Relaxed structures: BiSbSeTe2

Sheets with different numbers of (001) layers were taken from layered BiSbSeTe2, stacked as in the bulk. Indices refer to the conventional cell of the ordered crystal (Pm). On the hexagonal axes of the simpler crystal in which Sb and Bi aren't told apart, (001) is of the type {0001}. Each sheet stands free in vacuum, and its atoms and in-plane lattice relaxed.

BiSbSeTe2 (Pm), relaxed in PBE+D3(BJ) (VASP):
{"group": "Pm", "cell": {"a": 7.372, "b": 4.249, "c": 10.088, "beta": 104.08}, "sites": [["Bi", "1b", 0.0965, 0.5, 0.7836], ["Bi", "1b", 0.8996, 0.5, 0.2052], ["Sb", "1a", 0.4014, 0, 0.2023], ["Sb", "1a", 0.5958, 0, 0.7911], ["Se", "1a", 0.2232, 0, 0.6308], ["Se", "1b", 0.703, 0.5, 0.6395], ["Te", "1a", 0.7856, 0, 0.3859], ["Te", "1a", 0.9983, 0, 0.9909], ["Te", "1b", 0.3003, 0.5, 0.3792], ["Te", "1b", 0.4963, 0.5, 0.9915]]}

A sheet of BiSbSeTe2 (Pm), 1 layer, relaxed in PBE+D3(BJ) (VASP):
10
Lattice="4.2181 0 0 0 7.3182 0 0 0 20.3855" pbc="T T F"
Te 2.109 1.29 6.528
Te 0 4.8 6.485
Sb 0 2.443 8.305
Bi 2.109 6.092 8.253
Te 0 0.015 10.336
Te 2.109 3.648 10.325
Bi 2.109 1.229 12.42
Sb 0 4.863 12.36
Se 2.109 6.001 13.832
Se 0 2.551 13.89

A sheet of BiSbSeTe2 (Pm), 2 layers, relaxed in PBE+D3(BJ) (VASP):
20
Lattice="4.2312 0 0 0 7.3427 0 0 0 30.1323" pbc="T T F"
Te 0 4.808 6.438
Te 2.116 1.29 6.485
Bi 2.116 6.106 8.198
Sb 0 2.446 8.252
Te 0 0.006 10.279
Te 2.116 3.661 10.268
Bi 2.116 1.235 12.341
Sb 0 4.877 12.282
Se 0 2.538 13.836
Se 2.116 6.038 13.758
Te 0 7.271 16.286
Te 2.116 3.73 16.356
Bi 2.116 1.212 18.063
Sb 0 4.895 18.122
Te 0 2.466 20.14
Te 2.116 6.105 20.136
Bi 2.116 3.684 22.221
Sb 0 7.327 22.164
Se 2.116 1.126 23.624
Se 0 5.01 23.685
